Relaxed structures: Mg12Zn4Te15I

A second I atom was put on Te sites at different distances from the first, in I-doped Mg3ZnTe4. All runs used one cell of 32 atoms, in which the atoms and the lattice relaxed.

Mg12Zn4Te15I (R3m), spin-polarized, relaxed in PBEsol (VASP):
{"group": "R3m", "cell": {"a": 17.974, "c": 11.078}, "sites": [["I", "3a", 0, 0, 0.9224], ["Mg", "9b", 0.0875, 0.175, 0.8256], ["Mg", "9b", 0.1685, 0.0843, 0.4991], ["Mg", "18c", 0.0012, 0.2522, 0.1656], ["Te", "9b", 0.0003, 0.5002, 0.9261], ["Te", "9b", 0.0856, 0.1712, 0.5771], ["Te", "9b", 0.1652, 0.0826, 0.2472], ["Te", "18c", 0.0869, 0.4141, 0.581], ["Zn", "3a", 0, 0, 0.2084], ["Zn", "9b", 0.0004, 0.5002, 0.1658]]}

Mg6Zn2Te7I (Cm), close pair, relaxed in PBEsol (VASP):
{"group": "Cm", "cell": {"a": 12.66, "b": 17.945, "c": 11.168, "beta": 124.52}, "sites": [["I", "2a", 0.0046, 0.5, 0.9989], ["I", "2a", 0.1723, 0, 0.334], ["Mg", "2a", 0.4047, 0.5, 0.127], ["Mg", "2a", 0.4443, 0, 0.2062], ["Mg", "4b", 0.0614, 0.126, 0.9026], ["Mg", "4b", 0.0725, 0.3661, 0.9208], ["Mg", "4b", 0.1816, 0.2482, 0.6667], ["Mg", "4b", 0.3184, 0.1339, 0.4127], ["Mg", "4b", 0.3255, 0.3739, 0.4308], ["Te", "2a", 0.1963, 0.5, 0.4367], ["Te", "2a", 0.4262, 0.5, 0.8965], ["Te", "4b", 0.0629, 0.3816, 0.6667], ["Te", "4b", 0.0754, 0.1159, 0.6667], ["Te", "4b", 0.1785, 0.2518, 0.4112], ["Te", "4b", 0.3151, 0.1325, 0.1605], ["Te", "4b", 0.3213, 0.3675, 0.1729], ["Te", "4b", 0.4341, 0.2518, 0.9222], ["Zn", "2a", 0.1903, 0.5, 0.6666], ["Zn", "2a", 0.2639, 0, 0.6665], ["Zn", "4b", 0.4454, 0.25, 0.1667]]}

Mg6Zn2Te7I (Cm), far pair, relaxed in PBEsol (VASP):
{"group": "Cm", "cell": {"a": 12.767, "b": 17.999, "c": 11.092, "beta": 125.07}, "sites": [["I", "2a", 0.4046, 0.5, 0.072], ["I", "2a", 0.4229, 0, 0.0811], ["Mg", "2a", 0.4071, 0.5, 0.8143], ["Mg", "2a", 0.4093, 0, 0.7693], ["Mg", "4b", 0.0213, 0.3823, 0.5783], ["Mg", "4b", 0.045, 0.1266, 0.5864], ["Mg", "4b", 0.1641, 0.2498, 0.3393], ["Mg", "4b", 0.2808, 0.3683, 0.0783], ["Mg", "4b", 0.2854, 0.129, 0.0778], ["Te", "2a", 0.148, 0, 0.56], ["Te", "2a", 0.16, 0.5, 0.5641], ["Te", "4b", 0.0317, 0.3635, 0.8367], ["Te", "4b", 0.0333, 0.1278, 0.8307], ["Te", "4b", 0.1676, 0.2567, 0.593], ["Te", "4b", 0.2759, 0.1248, 0.3169], ["Te", "4b", 0.2896, 0.3761, 0.3331], ["Te", "4b", 0.4173, 0.2504, 0.075], ["Zn", "2a", 0.2053, 0.5, 0.3652], ["Zn", "2a", 0.339, 0, 0.4924], ["Zn", "4b", 0.4064, 0.2551, 0.8287]]}

Mg3ZnTe4 (R3m), relaxed in PBEsol (VASP):
{"group": "R3m", "cell": {"a": 8.979, "c": 10.997}, "sites": [["Mg", "9b", 0.1667, 0.3334, 0.6933], ["Te", "3a", 0, 0, 0.6014], ["Te", "9b", 0.1725, 0.3449, 0.9462], ["Zn", "3a", 0, 0, 0.3601]]}
